Relaxed structures: ZrSiO4

In ZrSiO4, one O atom in 32 was replaced by S, As or Se. All runs used one cell of 48 atoms, in which the atoms and the lattice relaxed.

ZrSiO4 (I41/amd), relaxed in r2SCAN+D3(BJ)-ATM (our DFT code):
{"group": "I4_1/amd", "origin": 2, "cell": {"a": 6.611, "c": 5.982}, "sites": [["O", "16h", 0, 0.0658, 0.696], ["Si", "4a", 0, 0.25, 0.875], ["Zr", "4b", 0, 0.25, 0.375]]}

As substituting for O in ZrSiO4 (I41/amd), 1 in 32, spin-polarized, relaxed in HSE06 (our DFT code):
48
Lattice="0 -6.8432 -6.0855 -6.6011 0.0484 6.032 0 6.7465 -5.9786" pbc="T T T"
O -1.208 -0.147 -7.987
Zr -3.301 -0.399 -7.644
Si -0.046 3.337 -7.486
As -3.301 2.008 -7.028
O -0.119 2.102 -6.423
O -0.034 4.562 -6.408
Zr -0.007 -0.064 -6.046
O -4.536 -0.22 -5.611
O -2.066 -0.22 -5.611
O -2.074 -3.486 -5.03
O -2.069 3.627 -4.752
Si -3.301 -0.047 -4.569
Zr -0.008 3.369 -4.464
O -6.592 -1.263 -4.118
O -0.01 -1.263 -4.118
O -6.588 1.21 -4.099
O -0.013 1.21 -4.099
O -3.301 -5.58 -3.557
O -3.301 1.241 -3.545
O -3.301 -1.214 -3.426
O -3.301 5.52 -3.436
Zr -3.301 -3.32 -3.192
Si -6.596 -0.034 -3.046
Si -0.005 -0.034 -3.046
Zr -3.301 3.311 -2.959
O -5.389 -3.346 -2.66
O -1.212 -3.346 -2.66
O -5.404 3.322 -2.507
O -1.197 3.322 -2.507
O -5.397 0.015 -1.941
O -1.204 0.015 -1.941
Si -6.556 -3.41 -1.507
Zr -3.301 0.021 -1.541
O -3.301 2.073 -1.08
O -3.301 4.465 -1.085
O -3.301 -1.944 -1.01
O -6.482 -4.644 -0.445
O -6.567 -2.185 -0.429
Si -3.301 3.269 0.006
Zr -6.594 6.779 0.039
Si -3.301 -3 0.186
O -4.527 0.027 0.412
O -2.074 0.027 0.412
O -4.527 3.357 1.055
O -4.532 -3.12 1.226
Zr -6.593 -3.378 1.515
Si -3.301 0.049 1.488
O -5.393 -0.05 4.077

As substituting for O in ZrSiO4 (I41/amd), 1 in 32, spin-polarized, relaxed in PBEsol (our DFT code):
48
Lattice="0 -6.8367 -6.0898 -6.6007 0.0476 6.0371 0 6.7415 -5.9845" pbc="T T T"
O -1.21 -0.147 -7.99
Zr -3.3 -0.394 -7.647
Si -0.047 3.333 -7.491
As -3.3 1.996 -7.019
O -0.124 2.094 -6.42
O -0.033 4.564 -6.408
Zr -0.005 -0.066 -6.055
O -4.54 -0.225 -5.626
O -2.06 -0.225 -5.626
O -2.068 -3.485 -5.021
O -2.063 3.64 -4.756
Si -3.3 -0.035 -4.579
Zr -0.008 3.364 -4.468
O -6.587 -1.271 -4.128
O -0.014 -1.271 -4.128
O -6.587 1.212 -4.113
O -0.014 1.212 -4.113
O -3.3 -5.571 -3.543
O -3.3 1.255 -3.545
O -3.3 -1.206 -3.426
O -3.3 5.507 -3.433
Zr -3.3 -3.309 -3.179
Si -6.594 -0.035 -3.051
Si -0.006 -0.035 -3.051
Zr -3.3 3.319 -2.963
O -5.381 -3.346 -2.663
O -1.219 -3.346 -2.663
O -5.401 3.316 -2.516
O -1.2 3.316 -2.516
O -5.392 0.018 -1.938
O -1.209 0.018 -1.938
Si -6.554 -3.409 -1.506
Zr -3.3 0.028 -1.548
O -3.3 2.068 -1.084
O -3.3 4.465 -1.084
O -3.3 -1.951 -1.049
O -6.477 -4.648 -0.436
O -6.567 -2.177 -0.424
Si -3.3 3.264 0.014
Zr -6.596 6.771 0.035
Si -3.3 -2.99 0.179
O -4.529 0.02 0.406
O -2.072 0.02 0.406
O -4.533 3.351 1.068
O -4.538 -3.101 1.228
Zr -6.593 -3.377 1.516
Si -3.3 0.049 1.493
O -5.39 -0.052 4.085

As substituting for O in ZrSiO4 (I41/amd), 1 in 32, spin-polarized, relaxed in r2SCAN (our DFT code):
48
Lattice="0 -6.8462 -6.1061 -6.6094 0.0472 6.0538 0 6.7517 -6.0015" pbc="T T T"
O -1.211 -0.144 -8.023
Zr -3.305 -0.397 -7.671
Si -0.043 3.34 -7.514
As -3.305 2.005 -7.04
O -0.118 2.102 -6.453
O -0.033 4.57 -6.438
Zr -0.006 -0.063 -6.069
O -4.544 -0.227 -5.625
O -2.066 -0.227 -5.625
O -2.073 -3.486 -5.051
O -2.069 3.637 -4.778
Si -3.305 -0.051 -4.585
Zr -0.006 3.373 -4.481
O -6.6 -1.266 -4.126
O -0.01 -1.266 -4.126
O -6.596 1.215 -4.109
O -0.013 1.215 -4.109
O -3.305 -5.575 -3.581
O -3.305 1.244 -3.566
O -3.305 5.525 -3.453
O -3.305 -1.218 -3.441
Zr -3.305 -3.33 -3.194
Si -6.604 -0.032 -3.057
Si -0.006 -0.032 -3.057
Zr -3.305 3.315 -2.972
O -5.395 -3.348 -2.661
O -1.214 -3.348 -2.661
O -5.406 3.326 -2.512
O -1.203 3.326 -2.512
O -5.401 0.017 -1.954
O -1.209 0.017 -1.954
Si -6.567 -3.411 -1.512
Zr -3.305 0.023 -1.55
O -3.305 2.073 -1.077
O -3.305 4.47 -1.083
O -3.305 -1.947 -1.017
O -6.491 -4.65 -0.451
O -6.576 -2.182 -0.437
Si -3.305 3.272 0.009
Zr -6.603 6.783 0.037
Si -3.305 -3.001 0.184
O -4.535 0.023 0.419
O -2.075 0.023 0.419
O -4.536 3.36 1.055
O -4.54 -3.115 1.223
Zr -6.603 -3.379 1.521
Si -3.305 0.049 1.492
O -5.398 -0.049 4.085

As substituting for O in ZrSiO4 (I41/amd), 1 in 32, spin-polarized, relaxed in r2SCAN+D3(BJ)-ATM (our DFT code):
48
Lattice="0 -6.8316 -6.0981 -6.5969 0.0469 6.0462 0 6.7379 -5.9943" pbc="T T T"
O -1.21 -0.142 -8.013
Zr -3.298 -0.396 -7.66
Si -0.043 3.334 -7.504
As -3.298 1.999 -7.025
O -0.119 2.097 -6.445
O -0.033 4.563 -6.432
Zr -0.006 -0.063 -6.062
O -4.536 -0.23 -5.618
O -2.061 -0.23 -5.618
O -2.068 -3.479 -5.044
O -2.064 3.633 -4.774
Si -3.298 -0.051 -4.58
Zr -0.006 3.366 -4.475
O -6.587 -1.265 -4.12
O -0.01 -1.265 -4.12
O -6.583 1.214 -4.105
O -0.014 1.214 -4.105
O -3.298 -5.561 -3.575
O -3.298 1.244 -3.564
O -3.298 -1.216 -3.436
O -3.298 5.512 -3.448
Zr -3.298 -3.324 -3.185
Si -6.591 -0.032 -3.054
Si -0.006 -0.032 -3.054
Zr -3.298 3.31 -2.969
O -5.383 -3.341 -2.656
O -1.214 -3.341 -2.656
O -5.395 3.318 -2.508
O -1.202 3.318 -2.508
O -5.389 0.018 -1.952
O -1.207 0.018 -1.952
Si -6.554 -3.404 -1.51
Zr -3.298 0.024 -1.549
O -3.298 2.067 -1.075
O -3.298 4.461 -1.08
O -3.298 -1.945 -1.021
O -6.478 -4.641 -0.45
O -6.564 -2.175 -0.437
Si -3.298 3.264 0.01
Zr -6.591 6.769 0.036
Si -3.298 -2.992 0.183
O -4.527 0.022 0.419
O -2.07 0.022 0.419
O -4.529 3.352 1.054
O -4.533 -3.104 1.22
Zr -6.591 -3.372 1.519
Si -3.298 0.049 1.491
O -5.387 -0.048 4.079

Se substituting for O in ZrSiO4 (I41/amd), 1 in 32, relaxed in HSE06 (our DFT code):
48
Lattice="0 -6.8161 -6.0654 -6.6091 0.0371 6.0246 0 6.7419 -5.9837" pbc="T T T"
O -1.204 -0.146 -7.976
Zr -3.305 -0.353 -7.612
Si -0.042 3.337 -7.49
Se -3.305 2.037 -7.003
O -0.078 2.107 -6.42
O -0.038 4.561 -6.411
Zr -0.008 -0.05 -6.041
O -4.533 -0.214 -5.606
O -2.076 -0.214 -5.606
O -2.085 -3.45 -5.003
O -2.079 3.621 -4.763
Si -3.305 -0.058 -4.557
Zr -0.008 3.371 -4.472
O -6.603 -1.252 -4.121
O -0.006 -1.252 -4.121
O -6.594 1.212 -4.096
O -0.015 1.212 -4.096
O -3.305 -5.552 -3.527
O -3.305 1.233 -3.539
O -3.305 -1.229 -3.422
O -3.305 5.525 -3.423
Zr -3.305 -3.325 -3.159
Si -6.602 -0.032 -3.041
Si -0.007 -0.032 -3.041
Zr -3.305 3.317 -2.964
O -5.409 -3.327 -2.666
O -1.2 -3.327 -2.666
O -5.404 3.322 -2.514
O -1.205 3.322 -2.514
O -5.396 0.013 -1.943
O -1.214 0.013 -1.943
Si -6.567 -3.405 -1.506
Zr -3.305 0.028 -1.534
O -3.305 2.082 -1.08
O -3.305 4.478 -1.095
O -3.305 -1.96 -1.031
O -6.532 -4.635 -0.436
O -6.571 -2.181 -0.427
Si -3.305 3.282 0.002
Zr -6.601 6.766 0.024
Si -3.305 -2.987 0.186
O -4.528 0.016 0.416
O -2.081 0.016 0.416
O -4.524 3.366 1.062
O -4.53 -3.121 1.22
Zr -6.601 -3.371 1.512
Si -3.305 0.047 1.495
O -5.405 -0.072 4.073

Se substituting for O in ZrSiO4 (I41/amd), 1 in 32, relaxed in PBEsol (VASP):
48
Lattice="0 -6.8078 -6.0762 -6.6087 0.0346 6.038 0 6.7385 -5.9997" pbc="T T T"
O -1.207 -0.142 -7.988
Zr -3.304 -0.347 -7.624
Si -0.044 3.335 -7.507
Se -3.304 2.031 -7.009
O -0.081 2.098 -6.428
O -0.044 4.567 -6.422
Zr -0.006 -0.051 -6.057
O -4.54 -0.213 -5.628
O -2.069 -0.213 -5.628
O -2.078 -3.448 -5.003
O -2.071 3.634 -4.772
Si -3.304 -0.048 -4.57
Zr -0.007 3.367 -4.485
O -6.597 -1.261 -4.136
O -0.012 -1.261 -4.136
O -6.593 1.218 -4.113
O -0.015 1.218 -4.113
O -3.304 -5.541 -3.516
O -3.304 1.249 -3.543
O -3.304 -1.222 -3.424
O -3.304 5.51 -3.428
Zr -3.304 -3.314 -3.155
Si -6.6 -0.032 -3.05
Si -0.008 -0.032 -3.05
Zr -3.304 3.323 -2.972
O -5.401 -3.324 -2.675
O -1.208 -3.324 -2.675
O -5.401 3.316 -2.531
O -1.208 3.316 -2.531
O -5.391 0.017 -1.94
O -1.218 0.017 -1.94
Si -6.565 -3.404 -1.507
Zr -3.304 0.033 -1.543
O -3.304 -1.964 -1.067
O -3.304 2.075 -1.086
O -3.304 4.478 -1.097
O -6.527 -4.641 -0.428
O -6.565 -2.171 -0.422
Si -3.304 3.278 0.008
Zr -6.603 6.757 0.02
Si -3.304 -2.975 0.183
O -4.531 0.011 0.41
O -2.078 0.011 0.41
O -4.53 3.36 1.074
O -4.538 -3.104 1.228
Zr -6.602 -3.372 1.515
Si -3.304 0.044 1.501
O -5.402 -0.073 4.088
